Relaxed structures: Y3Sc4GaN8

A uniaxial stress strained Y3Sc4GaN8 along [100]. Positive strain is tensile. Indices refer to the conventional cell of the ordered crystal (Pmmm). On the tetragonal axes of the simpler crystal in which Y and Ga aren't told apart, [100] is of the type <100>. The atoms and the rest of the lattice relaxed, so that the only stress is the imposed one.

Y3Sc4GaN8 (Pmmm), -2% uniaxial strain along [100], relaxed in PBEsol:
{"group": "Pmmm", "cell": {"a": 3.199, "b": 6.512, "c": 9.281}, "sites": [["Ga", "1h", 0.5, 0.5, 0.5], ["N", "2m", 0, 0.2511, 0], ["N", "2n", 0, 0.2681, 0.5], ["N", "2s", 0.5, 0, 0.2537], ["N", "2t", 0.5, 0.5, 0.2567], ["Sc", "4u", 0, 0.2561, 0.2562], ["Y", "1b", 0.5, 0, 0], ["Y", "1d", 0.5, 0, 0.5], ["Y", "1f", 0.5, 0.5, 0]]}

Y3Sc4GaN8 (Pmmm), -1% uniaxial strain along [100], relaxed in PBEsol:
{"group": "Pmmm", "cell": {"a": 3.232, "b": 6.501, "c": 9.253}, "sites": [["Ga", "1h", 0.5, 0.5, 0.5], ["N", "2m", 0, 0.2512, 0], ["N", "2n", 0, 0.2669, 0.5], ["N", "2s", 0.5, 0, 0.2535], ["N", "2t", 0.5, 0.5, 0.2575], ["Sc", "4u", 0, 0.2559, 0.2564], ["Y", "1b", 0.5, 0, 0], ["Y", "1d", 0.5, 0, 0.5], ["Y", "1f", 0.5, 0.5, 0]]}

Y3Sc4GaN8 (Pmmm), +1% uniaxial strain along [100], relaxed in PBEsol:
{"group": "Pmmm", "cell": {"a": 3.297, "b": 6.486, "c": 9.196}, "sites": [["Ga", "1h", 0.5, 0.5, 0.5], ["N", "2m", 0, 0.2517, 0], ["N", "2n", 0, 0.2644, 0.5], ["N", "2s", 0.5, 0, 0.253], ["N", "2t", 0.5, 0.5, 0.2593], ["Sc", "4u", 0, 0.2555, 0.2567], ["Y", "1b", 0.5, 0, 0], ["Y", "1d", 0.5, 0, 0.5], ["Y", "1f", 0.5, 0.5, 0]]}

Y3Sc4GaN8 (Pmmm), +2% uniaxial strain along [100], relaxed in PBEsol:
{"group": "Pmmm", "cell": {"a": 3.329, "b": 6.48, "c": 9.167}, "sites": [["Ga", "1h", 0.5, 0.5, 0.5], ["N", "2m", 0, 0.2519, 0], ["N", "2n", 0, 0.263, 0.5], ["N", "2s", 0.5, 0, 0.2528], ["N", "2t", 0.5, 0.5, 0.2602], ["Sc", "4u", 0, 0.2553, 0.2569], ["Y", "1b", 0.5, 0, 0], ["Y", "1d", 0.5, 0, 0.5], ["Y", "1f", 0.5, 0.5, 0]]}

Y3Sc4GaN8 (Pmmm), +2% uniaxial strain along [100], other dimensions held, relaxed in PBEsol:
{"group": "Pmmm", "cell": {"a": 3.329, "b": 6.493, "c": 9.225}, "sites": [["Ga", "1h", 0.5, 0.5, 0.5], ["N", "2m", 0, 0.2518, 0], ["N", "2n", 0, 0.2635, 0.5], ["N", "2s", 0.5, 0, 0.2531], ["N", "2t", 0.5, 0.5, 0.2597], ["Sc", "4u", 0, 0.2554, 0.257], ["Y", "1b", 0.5, 0, 0], ["Y", "1d", 0.5, 0, 0.5], ["Y", "1f", 0.5, 0.5, 0]]}
